Orthorhombic InAlPBi from first principles

InAlPBi was derived from InAlPSb (Pmc21; itself made from AlP by substitution) by replacing Sb by Bi.

How was it computed?
Our DFT code relaxed the cell in r2SCAN, with our DFT code's soft PAW datasets, plane waves to 500 eV, Gaussian smearing of 0.1 eV. A copy was also relaxed with PBEsol (our DFT code).

Computing times, on virtual CPUs of a shared AMD EPYC server
Method | k-points | One run
r2SCAN (our DFT code) | 10×6×6 | 3.3 min on 1 CPU
PBEsol (our DFT code) | 10×6×6 | 99 s on 1 CPU
revTPSS (VASP) | 10×6×6 | not given
MS1 (VASP) | 10×6×6 | not given
HSE06 (our DFT code) | 10×6×6 | 2 min on 8 CPUs
One run is the wall time to compute the 8-atom cell from scratch, at fixed geometry with those k-points, plus any analysis of its bands, orbitals and charges, which differs between methods.

The formation energy's elemental references include orthorhombic P. For the thermal conductivity, force constants were fitted to randomly displaced supercells, with k-meshes of their own, for the phonons' Boltzmann equation with three-phonon, four-phonon and isotope scattering. The crystal is perfect, ordered and at its 0 K volume, and conduction and scattering by electrons are left out. With r2SCAN or PBEsol, half of about 90 measured crystals came within a fifth and nine in ten within a factor of 2, not counting the softest and most anharmonic, for which no value is given. Where a gap was too narrow for Born charges, long-range dipole forces are left out, which in tests changed a value by up to about 10%. A random alloy can conduct several times less than an ordered one, and tens of times less if its masses differ widely.

What does the calculation predict?
Formation energy (eV/atom): r2SCAN gives −0.201, PBEsol gives −0.069
Volume per atom (Å³): r2SCAN gives 28.32, PBEsol gives 27.98
Mean lattice thermal conductivity at 300 K (W/(m K)): r2SCAN gives 9.4, PBEsol gives 5.5
Bulk modulus (GPa): PBEsol gives 54

It has no band gap in r2SCAN.

What is known of its stability?
At 0 K, r2SCAN finds no imaginary vibration at the zone centre.

Where are the atoms?
{"space_group": "Pmc21 (No. 26)", "abc_angstrom": [4.23, 7.502, 7.14], "angles": [90, 90, 90], "sites": [["Al", "2b", 0.5, 0.1946, 0.522], ["P", "2a", 0, 0.6674, 0.1124], ["In", "2a", 0, 0.6501, 0.4741], ["Bi", "2b", 0.5, 0.1526, 0.1415]]}